Relaxed structures: Sr2AuAg3Al4

One point defect at a time was put into Sr2AuAg3Al4: Al vacancy (site 2 of 3); Al-on-Ag antisite (5-fold site); Sr interstitial. The perfect cell has 30 atoms. Its lattice was held, and the atoms relaxed.

Sr2AuAg3Al4 (P-4m2), relaxed in r2SCAN:
{"group": "P-4m2", "cell": {"a": 4.478, "c": 10.884}, "sites": [["Ag", "1a", 0, 0, 0], ["Ag", "2g", 0, 0.5, 0.634], ["Al", "1c", 0.5, 0.5, 0.5], ["Al", "1d", 0, 0, 0.5], ["Al", "2g", 0, 0.5, 0.8778], ["Au", "1b", 0.5, 0.5, 0], ["Sr", "2g", 0, 0.5, 0.2485]]}

Sr2AuAg3Al4 (P-4m2), relaxed in PBEsol:
{"group": "P-4m2", "cell": {"a": 4.437, "c": 10.797}, "sites": [["Ag", "1a", 0, 0, 0], ["Ag", "2g", 0, 0.5, 0.6338], ["Al", "1c", 0.5, 0.5, 0.5], ["Al", "1d", 0, 0, 0.5], ["Al", "2g", 0, 0.5, 0.8757], ["Au", "1b", 0.5, 0.5, 0], ["Sr", "2g", 0, 0.5, 0.2489]]}

A neutral Al vacancy (site 2 of 3) in Sr2AuAg3Al4 (P-4m2), 30-atom cell, relaxed in r2SCAN:
{"group": "C222", "cell": {"a": 6.332, "b": 18.997, "c": 10.884}, "sites": [["Ag", "2a", 0, 0, 0], ["Ag", "4g", 0, 0.3433, 0], ["Ag", "4k", 0.25, 0.25, 0.6518], ["Ag", "8l", 0.2496, 0.4125, 0.377], ["Al", "2c", 0, 0.5, 0.5], ["Al", "4h", 0, 0.1763, 0.5], ["Al", "4h", 0, 0.325, 0.5], ["Al", "4k", 0.25, 0.25, 0.8965], ["Al", "8l", 0.2486, 0.0783, 0.1317], ["Au", "2b", 0, 0.5, 0], ["Au", "4g", 0, 0.1586, 0], ["Sr", "4k", 0.25, 0.25, 0.2369], ["Sr", "8l", 0.2478, 0.0829, 0.7413]]}

A neutral Al vacancy (site 2 of 3) in Sr2AuAg3Al4 (P-4m2), 30-atom cell, relaxed in PBEsol:
{"group": "C222", "cell": {"a": 6.275, "b": 18.827, "c": 10.797}, "sites": [["Ag", "2a", 0, 0, 0], ["Ag", "4g", 0, 0.3434, 0], ["Ag", "4k", 0.25, 0.25, 0.6509], ["Ag", "8l", 0.2472, 0.0864, 0.378], ["Al", "2c", 0, 0.5, 0.5], ["Al", "4h", 0, 0.1757, 0.5], ["Al", "4h", 0, 0.3261, 0.5], ["Al", "4k", 0.25, 0.25, 0.8948], ["Al", "8l", 0.2485, 0.0783, 0.1343], ["Au", "2b", 0, 0.5, 0], ["Au", "4g", 0, 0.1581, 0], ["Sr", "4k", 0.25, 0.25, 0.2373], ["Sr", "8l", 0.2485, 0.0831, 0.7413]]}

A neutral Al-on-Ag antisite (5-fold site) in Sr2AuAg3Al4 (P-4m2), 30-atom cell, relaxed in r2SCAN:
30
Lattice="4.4776 -4.4776 0 -4.4776 -8.9551 0 0 0 -10.8838" pbc="T T T"
Ag 0.041 -8.892 -10.883
Au -2.184 -6.681 -10.88
Ag 4.436 -4.54 -10.883
Au 2.184 -2.274 -10.88
Al -2.239 -8.955 -9.617
Al -2.214 -4.454 -9.538
Al 2.214 -4.501 -9.538
Sr 0 -11.194 -8.233
Sr -0.013 -6.727 -8.153
Sr 0.013 -2.228 -8.153
Ag -2.239 -8.955 -6.938
Ag 2.232 -8.961 -6.884
Ag 2.246 -4.472 -6.884
Al 0.022 -13.378 -5.443
Al -2.182 -11.172 -5.441
Al -0.022 -9.01 -5.443
Al -2.295 -6.738 -5.441
Al 2.239 -6.716 -5.447
Al 0 -4.478 -5.447
Ag -0.025 -6.741 -4.026
Ag 0.025 -2.214 -4.026
Al 0 -11.194 -3.888
Sr -2.239 -8.955 -2.667
Sr -2.235 -4.471 -2.728
Sr 2.235 -4.484 -2.728
Al 0.018 -6.694 -1.371
Al -0.018 -2.261 -1.371
Al 0 -11.194 -1.189
Au 2.239 -6.716 -0.012
Ag 0 -4.478 -0.012

A neutral Al-on-Ag antisite (5-fold site) in Sr2AuAg3Al4 (P-4m2), 30-atom cell, relaxed in PBEsol:
30
Lattice="4.4374 -4.4374 0 -4.4376 -8.875 0 0 0 -10.7966" pbc="T T T"
Ag 0.048 -8.794 -10.794
Au -2.147 -6.614 -10.79
Ag 4.39 -4.518 -10.794
Au 2.147 -2.261 -10.79
Al -2.219 -8.875 -9.525
Al 2.191 -4.464 -9.433
Al -2.191 -4.41 -9.433
Sr 0 -11.094 -8.173
Sr -0.011 -6.665 -8.087
Sr 0.011 -2.21 -8.087
Ag -2.219 -8.875 -6.891
Ag 2.209 -8.883 -6.823
Ag 2.228 -4.429 -6.823
Al -2.167 -11.068 -5.402
Al -0.026 -8.925 -5.403
Al -4.412 -8.825 -5.403
Al -2.271 -6.682 -5.402
Al 2.219 -6.656 -5.403
Al 0 -4.437 -5.403
Ag -0.025 -6.681 -4
Ag 0.025 -2.194 -4
Al 0 -11.094 -3.836
Sr 2.218 -8.873 -2.711
Sr 2.219 -4.44 -2.711
Sr -2.219 -8.875 -2.644
Al 0.026 -6.625 -1.396
Al -0.026 -2.25 -1.396
Al 0 -11.094 -1.165
Au 2.219 -6.656 -0.013
Ag 0 -4.437 -0.013

A neutral Sr interstitial in Sr2AuAg3Al4 (P-4m2), 30-atom cell, relaxed in r2SCAN:
31
Lattice="4.4776 -4.4776 0 -4.4776 -8.9551 0 0 0 -10.8838" pbc="T T T"
Ag 0.028 -8.711 -10.799
Ag -0.011 -0.223 -10.798
Au -2.016 -6.676 -10.744
Au 2.002 -2.295 -10.748
Al -2.225 -8.968 -9.515
Al 2.228 -8.937 -9.533
Al 2.253 -4.504 -9.535
Sr 0.061 -6.657 -8.213
Sr -0.06 -2.301 -8.215
Sr 0.009 -11.203 -8.081
Ag 2.193 -4.557 -6.946
Ag -2.187 -4.405 -6.945
Ag -2.232 -8.963 -6.843
Al -1.944 -6.61 -5.582
Al 1.942 -2.356 -5.583
Al 0.081 -8.659 -5.534
Al -0.072 -0.295 -5.532
Al 2.239 -6.717 -5.396
Al 0.001 -4.479 -5.405
Ag -0.003 -11.192 -5.084
Ag -0.013 -6.697 -3.908
Ag 0.01 -2.257 -3.908
Sr -1.375 -10.049 -2.744
Sr 2.276 -8.847 -2.69
Sr -3.121 -7.842 -2.731
Sr 2.198 -4.581 -2.689
Al 0.011 -6.671 -1.408
Al -0.02 -2.272 -1.407
Al -0.011 -11.179 -0.302
Au 2.238 -6.716 -0.029
Ag -0.002 -4.476 -0.001

A neutral Sr interstitial in Sr2AuAg3Al4 (P-4m2), 30-atom cell, relaxed in PBEsol:
31
Lattice="4.4374 -4.4374 0 -4.4376 -8.875 0 0 0 -10.7966" pbc="T T T"
Ag -0.002 -4.436 -10.788
Ag 0.034 -8.624 -10.723
Au -1.986 -6.604 -10.657
Au 1.972 -2.283 -10.661
Ag -0.02 -0.233 -10.721
Al -2.207 -8.886 -9.431
Al 2.208 -8.847 -9.431
Al 2.233 -4.47 -9.433
Sr 0.057 -6.599 -8.14
Sr -0.055 -2.278 -8.141
Sr 0.009 -11.103 -8.014
Ag 2.174 -4.52 -6.882
Ag -2.168 -4.362 -6.881
Ag -2.211 -8.884 -6.798
Al 0.07 -8.593 -5.495
Al -1.94 -6.561 -5.547
Al 1.937 -2.327 -5.549
Al -0.06 -0.28 -5.494
Al 2.219 -6.657 -5.351
Al 0.001 -4.439 -5.366
Ag -0.003 -11.092 -5.022
Ag -0.012 -6.632 -3.892
Ag 0.01 -2.242 -3.891
Sr -1.37 -9.968 -2.712
Sr 2.242 -8.775 -2.681
Sr -3.085 -7.763 -2.697
Sr 2.192 -4.533 -2.68
Al 0.022 -6.595 -1.419
Al -0.032 -2.269 -1.418
Al -0.012 -11.08 -0.286
Au 2.217 -6.655 -0.028
